Relaxed structures: HfTe2

In HfTe2, one Hf atom in 9 was replaced by Ga, Pd or Ir. All runs used one cell of 27 atoms, in which the atoms and the lattice relaxed.

Ga substituting for Hf in HfTe2 (P-3m1), 1 in 9, relaxed in r2SCAN+rVV10 (our DFT code):
{"group": "R-3m", "cell": {"a": 11.922, "c": 20.17}, "sites": [["Ga", "3a", 0, 0, 0], ["Hf", "6c", 0, 0, 0.333], ["Hf", "18f", 0, 0.3344, 0], ["Te", "18h", 0.1108, 0.2215, 0.4204], ["Te", "18h", 0.1108, 0.2216, 0.0839], ["Te", "18h", 0.1109, 0.2218, 0.7535]]}

Ga substituting for Hf in HfTe2 (P-3m1), 1 in 9, relaxed in rVV10 (our DFT code):
{"group": "R-3m", "cell": {"a": 12.089, "c": 20.074}, "sites": [["Ga", "3a", 0, 0, 0], ["Hf", "6c", 0, 0, 0.3325], ["Hf", "18f", 0, 0.3352, 0], ["Te", "18h", 0.1082, 0.5541, 0.7522], ["Te", "18h", 0.1104, 0.2208, 0.422], ["Te", "18h", 0.111, 0.2219, 0.7552]]}

Ga substituting for Hf in HfTe2 (P-3m1), 1 in 9, relaxed in optPBE-vdW (VASP):
{"group": "R-3m", "cell": {"a": 12.022, "c": 20.704}, "sites": [["Ga", "3a", 0, 0, 0], ["Hf", "6c", 0, 0, 0.3326], ["Hf", "18f", 0, 0.335, 0], ["Te", "18h", 0.1085, 0.5543, 0.7498], ["Te", "18h", 0.1105, 0.2209, 0.4194], ["Te", "18h", 0.1109, 0.2218, 0.7525]]}

Pd substituting for Hf in HfTe2 (P-3m1), 1 in 9, relaxed in r2SCAN+rVV10 (our DFT code):
{"group": "R-3m", "cell": {"a": 11.874, "c": 20.276}, "sites": [["Hf", "6c", 0, 0, 0.3343], ["Hf", "18f", 0, 0.333, 0], ["Pd", "3a", 0, 0, 0], ["Te", "18h", 0.1068, 0.2136, 0.0826], ["Te", "18h", 0.1107, 0.2214, 0.7525], ["Te", "18h", 0.1107, 0.5554, 0.0874]]}

Pd substituting for Hf in HfTe2 (P-3m1), 1 in 9, relaxed in rVV10 (our DFT code):
{"group": "R-3m", "cell": {"a": 12.007, "c": 20.197}, "sites": [["Hf", "6c", 0, 0, 0.3343], ["Hf", "18f", 0, 0.333, 0], ["Pd", "3a", 0, 0, 0], ["Te", "18h", 0.1078, 0.2156, 0.0848], ["Te", "18h", 0.1107, 0.2214, 0.7542], ["Te", "18h", 0.1108, 0.5554, 0.0892]]}

Pd substituting for Hf in HfTe2 (P-3m1), 1 in 9, relaxed in optPBE-vdW (VASP):
{"group": "R-3m", "cell": {"a": 11.968, "c": 20.768}, "sites": [["Hf", "6c", 0, 0, 0.3341], ["Hf", "18f", 0, 0.3331, 0], ["Pd", "3a", 0, 0, 0], ["Te", "18h", 0.1076, 0.2151, 0.082], ["Te", "18h", 0.1107, 0.2214, 0.7516], ["Te", "18h", 0.1111, 0.5555, 0.0865]]}

Ir substituting for Hf in HfTe2 (P-3m1), 1 in 9, relaxed in r2SCAN+rVV10 (our DFT code):
{"group": "R-3m", "cell": {"a": 11.783, "c": 20.391}, "sites": [["Hf", "6c", 0, 0, 0.3353], ["Hf", "18f", 0, 0.3286, 0], ["Ir", "3a", 0, 0, 0], ["Te", "18h", 0.1048, 0.2096, 0.0838], ["Te", "18h", 0.1091, 0.5545, 0.0865], ["Te", "18h", 0.111, 0.2219, 0.7527]]}

Ir substituting for Hf in HfTe2 (P-3m1), 1 in 9, relaxed in rVV10 (our DFT code):
{"group": "R-3m", "cell": {"a": 11.939, "c": 20.275}, "sites": [["Hf", "6c", 0, 0, 0.3355], ["Hf", "18f", 0, 0.3285, 0], ["Ir", "3a", 0, 0, 0], ["Te", "18h", 0.1055, 0.211, 0.0858], ["Te", "18h", 0.1091, 0.5545, 0.0881], ["Te", "18h", 0.111, 0.222, 0.7543]]}

Ir substituting for Hf in HfTe2 (P-3m1), 1 in 9, relaxed in optPBE-vdW (VASP):
{"group": "R-3m", "cell": {"a": 11.877, "c": 20.917}, "sites": [["Hf", "6c", 0, 0, 0.3355], ["Hf", "18f", 0, 0.3281, 0], ["Ir", "3a", 0, 0, 0], ["Te", "18h", 0.1052, 0.2104, 0.0833], ["Te", "18h", 0.109, 0.5545, 0.0853], ["Te", "18h", 0.1109, 0.2219, 0.7516]]}
